Relaxed structures: Sn2SeTe

Shear strain was applied to Sn2SeTe between [1-100] and [0001]. The strain is the decrease of the right angle between them, in hundredths of a radian. Indices refer to the conventional cell of the ordered crystal (R-3m). Only the atoms relaxed in the strained cells.

Sn2SeTe (R-3m), +2.25% shear strain between [1-100] and [0001], relaxed in PBE (VASP):
{"group": "C2/m", "cell": {"a": 7.639, "b": 4.41, "c": 7.567, "beta": 108.37}, "sites": [["Se", "2a", 0, 0, 0], ["Sn", "4i", 0.2453, 0.5, 0.2334], ["Te", "2d", 0, 0.5, 0.5]]}

Sn2SeTe (R-3m), +4.5% shear strain between [1-100] and [0001], relaxed in PBE (VASP):
{"group": "C2/m", "cell": {"a": 7.641, "b": 4.41, "c": 7.514, "beta": 107.21}, "sites": [["Se", "2a", 0, 0, 0], ["Sn", "4i", 0.246, 0.5, 0.2334], ["Te", "2d", 0, 0.5, 0.5]]}

Sn2SeTe (R-3m), +6.75% shear strain between [1-100] and [0001], relaxed in PBE (VASP):
{"group": "C2/m", "cell": {"a": 7.643, "b": 4.41, "c": 7.462, "beta": 106.05}, "sites": [["Se", "2a", 0, 0, 0], ["Sn", "4i", 0.2468, 0.5, 0.2334], ["Te", "2d", 0, 0.5, 0.5]]}
